Relaxed structures: Zr2PtPdCu2In2

In Zr2PtPdCu2In2, one Cu atom in 8 (site 1 of 2) was replaced by Fe or Ni. All runs used one cell of 32 atoms, in which the atoms and the lattice relaxed.

Zr2PtPdCu2In2 (P-4m2), relaxed in r2SCAN:
{"group": "P-4m2", "cell": {"a": 4.595, "c": 6.51}, "sites": [["Cu", "1b", 0.5, 0.5, 0], ["Cu", "1d", 0, 0, 0.5], ["In", "2g", 0, 0.5, 0.7553], ["Pd", "1a", 0, 0, 0], ["Pt", "1c", 0.5, 0.5, 0.5], ["Zr", "2g", 0, 0.5, 0.254]]}

Zr2PtPdCu2In2 (P-4m2), relaxed in PBEsol:
{"group": "P-4m2", "cell": {"a": 4.564, "c": 6.465}, "sites": [["Cu", "1b", 0.5, 0.5, 0], ["Cu", "1d", 0, 0, 0.5], ["In", "2g", 0, 0.5, 0.7552], ["Pd", "1a", 0, 0, 0], ["Pt", "1c", 0.5, 0.5, 0.5], ["Zr", "2g", 0, 0.5, 0.2535]]}

Zr2PtPdCu2In2 (P-4m2), relaxed in HSE06:
{"group": "P-4m2", "cell": {"a": 4.598, "c": 6.512}, "sites": [["Cu", "1b", 0.5, 0.5, 0], ["Cu", "1d", 0, 0, 0.5], ["In", "2g", 0, 0.5, 0.7549], ["Pd", "1a", 0, 0, 0], ["Pt", "1c", 0.5, 0.5, 0.5], ["Zr", "2g", 0, 0.5, 0.2542]]}

Fe substituting for Cu (site 1 of 2) in Zr2PtPdCu2In2 (P-4m2), 1 in 8, spin-polarized, relaxed in r2SCAN:
{"group": "I-4m2", "cell": {"a": 9.21, "c": 12.972}, "sites": [["Cu", "2b", 0, 0, 0.5], ["Cu", "4f", 0, 0.5, 0.0001], ["Cu", "8h", 0.2498, 0.2502, 0.25], ["Fe", "2a", 0, 0, 0], ["In", "8i", 0, 0.2496, 0.3778], ["In", "8i", 0, 0.2499, 0.878], ["Pd", "8g", 0.2495, 0.2495, 0], ["Pt", "2c", 0, 0.5, 0.25], ["Pt", "2d", 0, 0.5, 0.75], ["Pt", "4e", 0, 0, 0.2489], ["Zr", "8i", 0, 0.2496, 0.1266], ["Zr", "8i", 0, 0.2496, 0.6272]]}

Fe substituting for Cu (site 1 of 2) in Zr2PtPdCu2In2 (P-4m2), 1 in 8, spin-polarized, relaxed in PBEsol:
{"group": "I-4m2", "cell": {"a": 9.143, "c": 12.87}, "sites": [["Cu", "2b", 0, 0, 0.5], ["Cu", "4f", 0, 0.5, 0.0001], ["Cu", "8h", 0.2492, 0.2508, 0.25], ["Fe", "2a", 0, 0, 0], ["In", "8i", 0, 0.2499, 0.3775], ["In", "8i", 0, 0.2499, 0.8779], ["Pd", "8g", 0.2493, 0.2493, 0], ["Pt", "2c", 0, 0.5, 0.25], ["Pt", "2d", 0, 0.5, 0.75], ["Pt", "4e", 0, 0, 0.2483], ["Zr", "8i", 0, 0.2482, 0.1254], ["Zr", "8i", 0, 0.2494, 0.627]]}

Ni substituting for Cu (site 1 of 2) in Zr2PtPdCu2In2 (P-4m2), 1 in 8, relaxed in r2SCAN:
{"group": "I-4m2", "cell": {"a": 9.19, "c": 12.989}, "sites": [["Cu", "2b", 0, 0, 0.5], ["Cu", "4f", 0, 0.5, 0.0001], ["Cu", "8h", 0.2494, 0.2506, 0.25], ["In", "8i", 0, 0.2495, 0.8779], ["In", "8i", 0, 0.2513, 0.3771], ["Ni", "2a", 0, 0, 0], ["Pd", "8g", 0.2495, 0.2495, 0.5], ["Pt", "2c", 0, 0.5, 0.25], ["Pt", "2d", 0, 0.5, 0.75], ["Pt", "4e", 0, 0, 0.2502], ["Zr", "8i", 0, 0.2469, 0.1252], ["Zr", "8i", 0, 0.2496, 0.627]]}

Ni substituting for Cu (site 1 of 2) in Zr2PtPdCu2In2 (P-4m2), 1 in 8, relaxed in PBEsol:
{"group": "I-4m2", "cell": {"a": 9.129, "c": 12.899}, "sites": [["Cu", "2b", 0, 0, 0.5], ["Cu", "4f", 0, 0.5, 0.0001], ["Cu", "8h", 0.2494, 0.2506, 0.25], ["In", "8i", 0, 0.2496, 0.8779], ["In", "8i", 0, 0.2511, 0.3771], ["Ni", "2a", 0, 0, 0], ["Pd", "8g", 0.2496, 0.2496, 0.5], ["Pt", "2c", 0, 0.5, 0.25], ["Pt", "2d", 0, 0.5, 0.75], ["Pt", "4e", 0, 0, 0.25], ["Zr", "8i", 0, 0.2471, 0.125], ["Zr", "8i", 0, 0.2496, 0.6267]]}

Ni substituting for Cu (site 1 of 2) in Zr2PtPdCu2In2 (P-4m2), 1 in 8, relaxed in HSE06:
{"group": "I-4m2", "cell": {"a": 9.185, "c": 13.018}, "sites": [["Cu", "2b", 0, 0, 0.5], ["Cu", "4f", 0, 0.5, 0.5006], ["Cu", "8h", 0.2492, 0.2508, 0.75], ["In", "8i", 0, 0.2492, 0.1226], ["In", "8i", 0, 0.2519, 0.6229], ["Ni", "2a", 0, 0, 0], ["Pd", "8g", 0.2498, 0.2498, 0.5], ["Pt", "2c", 0, 0.5, 0.25], ["Pt", "2d", 0, 0.5, 0.75], ["Pt", "4e", 0, 0, 0.2516], ["Zr", "8i", 0, 0.2454, 0.8749], ["Zr", "8i", 0, 0.2498, 0.3732]]}
